Relaxed structures: YInGeS4

In YInGeS4, one Y atom in 4 was replaced by Sc or Zr. All runs used one cell of 28 atoms, in which the atoms and the lattice relaxed.

Sc substituting for Y in YInGeS4 (P21), 1 in 4, relaxed in HSE06:
28
Lattice="-3.9231 0.0165 -8.3156 6.4371 6.6545 -0.0288 6.4648 -6.6814 -0.015" pbc="T T T"
Sc -2.586 0.068 -7.928
Y 3.862 0.066 -7.903
S 5.192 -2.587 -7.691
S 5.142 4.049 -7.704
Ge 7.133 0.267 -6.959
Ge 0.578 0.243 -6.929
S 2.007 5.207 -6.759
S 1.883 -1.515 -6.688
S 2.19 -4.802 -6.582
S 2.033 1.871 -6.551
S -1.229 0.338 -5.686
S 5.4 0.331 -5.606
In 6.044 -3.581 -4.886
In 6.162 3.1 -4.854
In 9.294 -0.243 -3.563
In 2.845 -0.182 -3.464
S 3.635 -2.997 -2.754
S 3.635 3.664 -2.748
S 6.896 -1.497 -1.791
S 6.917 5.25 -1.761
S 7.054 1.809 -1.658
S 7.118 -4.912 -1.576
Ge 8.37 -3.104 -1.413
Ge 8.345 3.589 -1.435
S 10.267 0.7 -0.672
S 3.709 0.676 -0.633
Y 5.121 -3.302 -0.429
Y 5.125 3.403 -0.434

Sc substituting for Y in YInGeS4 (P21), 1 in 4, relaxed in PBEsol:
28
Lattice="-3.8697 0.0143 -7.9143 6.343 6.538 -0.0215 6.3666 -6.5608 -0.0096" pbc="T T T"
Sc -2.555 0.051 -7.524
Y 3.795 0.056 -7.497
S 5.091 -2.549 -7.262
S 5.04 3.988 -7.283
Ge 0.568 0.222 -6.514
Ge 7.014 0.246 -6.544
S 1.872 -1.548 -6.256
S 1.986 5.056 -6.327
S 2.203 -4.72 -6.193
S 2.046 1.846 -6.141
S -1.242 0.337 -5.263
S 5.276 0.328 -5.177
In 6.031 -3.456 -4.532
In 6.062 3.121 -4.518
In 9.111 -0.147 -3.461
In 2.798 -0.121 -3.399
S 3.613 -2.951 -2.769
S 3.613 3.612 -2.764
S 6.748 -1.452 -1.784
S 6.767 5.169 -1.758
S 6.928 1.722 -1.673
S 6.995 -4.874 -1.598
Ge 8.245 -3.056 -1.412
Ge 8.218 3.516 -1.437
S 10.12 0.682 -0.682
S 3.673 0.666 -0.641
Y 5.044 -3.248 -0.422
Y 5.044 3.33 -0.427

Sc substituting for Y in YInGeS4 (P21), 1 in 4, relaxed in r2SCAN:
28
Lattice="-3.8627 0.0184 -8.1384 6.4092 6.6521 -0.0633 6.4452 -6.6872 -0.0507" pbc="T T T"
Sc -2.537 0.086 -7.755
Y 3.895 0.07 -7.771
S 5.206 -2.614 -7.565
S 5.16 4.004 -7.573
Ge 0.637 0.243 -6.762
Ge 7.166 0.268 -6.828
S 2.053 5.203 -6.591
S 1.939 -1.522 -6.528
S 2.263 -4.799 -6.443
S 2.09 1.879 -6.399
S -1.163 0.336 -5.503
S 5.438 0.335 -5.462
In 6.064 -3.594 -4.778
In 6.132 3.107 -4.743
In 9.279 -0.234 -3.591
In 2.857 -0.192 -3.458
S 3.61 -3.001 -2.791
S 3.612 3.676 -2.786
S 6.852 -1.487 -1.839
S 6.875 5.257 -1.799
S 7.005 1.801 -1.717
S 7.083 -4.916 -1.645
Ge 8.327 -3.1 -1.478
Ge 8.297 3.585 -1.491
S 3.702 0.652 -0.651
S 10.243 0.666 -0.731
Y 5.105 -3.305 -0.459
Y 5.102 3.409 -0.457

Zr substituting for Y in YInGeS4 (P21), 1 in 4, spin-polarized, relaxed in HSE06:
28
Lattice="-3.9425 -0.0105 -8.304 6.4843 6.6769 -0.0137 6.4464 -6.64 -0.0126" pbc="T T T"
Zr -2.594 0.015 -7.918
Y 3.857 0.059 -7.887
S 5.186 -2.565 -7.68
S 5.142 4.121 -7.704
Ge 0.575 0.231 -6.899
Ge 7.146 0.289 -6.948
S 1.877 -1.532 -6.658
S 2.003 5.168 -6.707
S 2.178 -4.829 -6.561
S 2.042 1.858 -6.537
S -1.233 0.358 -5.648
S 5.391 0.36 -5.592
In 6.059 -3.514 -4.852
In 6.113 3.11 -4.806
In 9.309 -0.17 -3.553
In 2.898 -0.167 -3.489
S 3.639 -2.978 -2.752
S 3.673 3.684 -2.749
S 6.888 -1.472 -1.784
S 7.088 1.837 -1.658
S 6.92 5.285 -1.739
S 7.119 -4.878 -1.538
Ge 8.382 -3.067 -1.415
Ge 8.37 3.629 -1.447
S 10.28 0.771 -0.655
S 3.732 0.695 -0.623
Y 5.122 -3.278 -0.413
Y 5.155 3.424 -0.425

Zr substituting for Y in YInGeS4 (P21), 1 in 4, spin-polarized, relaxed in PBEsol:
28
Lattice="-3.8854 -0.0052 -7.8956 6.415 6.55 -0.0276 6.3817 -6.5177 -0.0201" pbc="T T T"
Zr -2.566 0.024 -7.527
Y 3.82 0.054 -7.491
S 5.159 -2.516 -7.269
S 5.094 4.052 -7.302
Ge 0.596 0.207 -6.486
Ge 7.064 0.273 -6.54
S 2.038 5.04 -6.316
S 2.242 -4.746 -6.197
S 1.908 -1.564 -6.226
S 2.067 1.848 -6.145
S -1.251 0.347 -5.262
S 5.306 0.346 -5.16
In 6.052 -3.358 -4.529
In 6.032 3.136 -4.491
In 2.893 -0.127 -3.427
In 9.195 -0.081 -3.45
S 3.648 -2.949 -2.776
S 3.684 3.624 -2.779
S 6.774 -1.425 -1.786
S 6.971 1.733 -1.688
S 6.832 5.211 -1.747
S 7.02 -4.851 -1.562
Ge 8.286 3.526 -1.477
Ge 8.302 -3.019 -1.437
S 10.156 0.761 -0.677
S 3.673 0.655 -0.633
Y 5.074 -3.216 -0.415
Y 5.105 3.354 -0.44

Zr substituting for Y in YInGeS4 (P21), 1 in 4, spin-polarized, relaxed in r2SCAN:
28
Lattice="-3.8856 -0.0086 -8.1278 6.4699 6.6757 -0.0525 6.4355 -6.6422 -0.0498" pbc="T T T"
Zr -2.543 0.025 -7.758
Y 3.896 0.064 -7.76
S 5.219 -2.585 -7.557
S 5.17 4.093 -7.583
Ge 7.187 0.298 -6.818
Ge 0.644 0.233 -6.734
S 2.062 5.174 -6.552
S 1.944 -1.537 -6.495
S 2.25 -4.823 -6.422
S 2.105 1.872 -6.393
S -1.172 0.354 -5.48
S 5.434 0.366 -5.448
In 6.076 -3.518 -4.752
In 6.084 3.127 -4.701
In 9.323 -0.157 -3.575
In 2.947 -0.18 -3.496
S 3.626 -2.987 -2.791
S 3.659 3.691 -2.787
S 6.855 -1.462 -1.83
S 6.895 5.295 -1.785
S 7.05 1.83 -1.72
S 7.091 -4.884 -1.594
Ge 8.352 -3.062 -1.479
Ge 8.34 3.625 -1.515
S 10.264 0.75 -0.712
S 3.729 0.663 -0.643
Y 5.145 3.433 -0.454
Y 5.113 -3.273 -0.439
